Relaxed structures: RuNiCu

Hydrostatic pressure was applied to RuNiCu. The atoms and the lattice relaxed at each pressure.

RuNiCu (Fmm2), at 5 GPa, relaxed in PBE:
{"group": "Fmm2", "cell": {"a": 2.717, "b": 4.258, "c": 12.74}, "sites": [["Cu", "4a", 0, 0, 0.6719], ["Ni", "4a", 0, 0, 0.3314], ["Ru", "4a", 0, 0, 0.9967]]}

RuNiCu (Fmm2), at 10 GPa, relaxed in PBE:
{"group": "Fmm2", "cell": {"a": 2.706, "b": 4.224, "c": 12.62}, "sites": [["Cu", "4a", 0, 0, 0.672], ["Ni", "4a", 0, 0, 0.3311], ["Ru", "4a", 0, 0, 0.9969]]}

RuNiCu (Fmm2), at 15 GPa, relaxed in PBE:
{"group": "Fmm2", "cell": {"a": 2.698, "b": 4.191, "c": 12.511}, "sites": [["Cu", "4a", 0, 0, 0.6721], ["Ni", "4a", 0, 0, 0.3308], ["Ru", "4a", 0, 0, 0.9971]]}
